Cubic Mg3AsH3 from first principles

This crystal was built from Mg3PH3 (Pm-3m; itself made from Mg3NF3 by substitution) by replacing P by As.

PBEsol: plane-wave DFT (VASP), gave the structure
HSE06@PBE: hybrid DFT (GPAW), at the PBEsol geometry
PET-OMat-S: machine-learned potential, relaxed for itself

Computing times, on virtual CPUs of a shared server
Method | k-points | One run
PBEsol (VASP) | 5×5×5 | not given
GLLB-SC (GPAW) | 5×5×5 | 32 s on 2 CPUs
HSE06@PBE (GPAW) | 3×3×3 | 36 s on 2 CPUs
PET-OMat-S | n/a | under 1 s on 1 CPU
One run is the wall time to compute the 7-atom cell from scratch, at fixed geometry with those k-points, plus any analysis of its bands, orbitals and charges, which differs between methods.

A machine-learned potential finds that this structure, once disturbed, distorts and gains at least 156 meV per atom.

Property | Method and value
Band gap (eV) | PBEsol gives 1.86, HSE06@PBE gives 2.79
Formation energy (eV/atom) | PBEsol gives −0.053, PET-OMat-S gives −0.046
Volume per atom (Å³) | PBEsol gives 16.80, PET-OMat-S gives 17.22
Bulk modulus (GPa) | PBEsol gives 49, PET-OMat-S gives 49
Harmonic-mean electron mass (m_e) | PBEsol gives 0.250

In PBEsol the gap is indirect; the valence edge is mainly As p and H s; the conduction edge is mainly Mg s and As s. GLLB-SC in the program GPAW disagrees on the band gap, giving 4.41 eV.

At 0 K, PBEsol finds it unstable, with imaginary vibration at the zone centre (down to 284i cm⁻¹).

The crystal is cubic (Pm-3m). Its primitive cell in JSON:
{"lattice_angstrom": [[4.8991, 0.0, 0.0], [0.0, 4.8991, 0.0], [0.0, 0.0, 4.8991]], "species": ["H", "H", "H", "Mg", "Mg", "Mg", "As"], "fractional": [[0.0, 0.5, 0.0], [0.0, 0.0, 0.5], [0.5, 0.0, 0.0], [0.5, 0.0, 0.5], [0.5, 0.5, 0.0], [0.0, 0.5, 0.5], [0.5, 0.5, 0.5]]}